Crystal record: GaAlBAs3 (Imm2)

The starting structure is that of GaAs (F-43m), with 1/3 of the Ga replaced by Al and 1/3 of the Ga replaced by B in one ordered arrangement.

Our DFT code relaxed the cell in r2SCAN, with our DFT code's soft PAW datasets, plane waves to 500 eV, Gaussian smearing of 0.02 eV. That geometry also served for the hybrid HSE06 (VASP).

Computing times, on virtual CPUs of a shared AMD EPYC server
Method | k-points | One run
r2SCAN (our DFT code) | 7×7×7 | 71 s on 1 CPU
r2SCAN (VASP) | 7×7×7 | not given
LAK (VASP) | 7×7×7 | not given
HSE06 (VASP) | 4×4×4 | not given
HSEsol (our DFT code) | 4×4×4 | 89 s on 1 CPU
One run is the wall time to compute the 6-atom cell from scratch, at fixed geometry with those k-points, plus any analysis of its bands, orbitals and charges, which differs between methods. Semilocal runs correct the energies, forces and stresses of HSEsol (our DFT code) for a coarse k-mesh, and a single run's time leaves them out.

For the thermal conductivity, force constants were fitted to randomly displaced supercells, with k-meshes of their own, for the phonons' Boltzmann equation with three-phonon, four-phonon and isotope scattering. The crystal is perfect, ordered and at its 0 K volume, and conduction and scattering by electrons are left out. With r2SCAN or PBEsol, half of about 90 measured crystals came within a fifth and nine in ten within a factor of 2, not counting the softest and most anharmonic, for which no value is given. A random alloy can conduct several times less than an ordered one, and tens of times less if its masses differ widely. A learned potential lacks long-range dipole forces, and is typically 10 to 25% from DFT.

data_GaAlBAs3
_symmetry_space_group_name_H-M 'Imm2'
_symmetry_Int_Tables_number 44
_cell_length_a 3.766
_cell_length_b 3.782
_cell_length_c 16.525
_cell_angle_alpha 90
_cell_angle_beta 90
_cell_angle_gamma 90
loop_
_atom_site_label
_atom_site_fract_x
_atom_site_fract_y
_atom_site_fract_z
B1 0 0 0.0006
Al1 0 0 0.3395
Ga1 0 0 0.6595
As1 0 0.5 0.2496
As2 0.5 0 0.4317
As3 0.5 0 0.0692

At 0 K, r2SCAN finds no imaginary vibration at the zone centre.

Band gap (eV): r2SCAN gives 1.00, HSE06 gives 1.46
Formation energy (eV/atom): r2SCAN gives −0.218
Volume per atom (Å³): r2SCAN gives 19.61
Mean lattice thermal conductivity at 300 K (W/(m K)): r2SCAN gives 34.4

In r2SCAN the gap is direct; the valence edge is mainly As p. PBEsol in our DFT code disagrees on the band gap, giving 0.60 eV. MS0 in the program VASP has no result, as its relaxation didn't settle in 14 steps. The cohesive energies that follow leave out zero-point motion and spin-orbit coupling. Auxiliary-field quantum Monte Carlo (AFQMC, in our DFT code with VASP) gives a cohesive energy of 3.79 ± 0.08 eV/atom at the r2SCAN geometry, while PBEsol gives 4.05, r2SCAN gives 3.75, Hartree-Fock gives 2.07 and the RPA on Hartree-Fock's orbitals gives 3.40.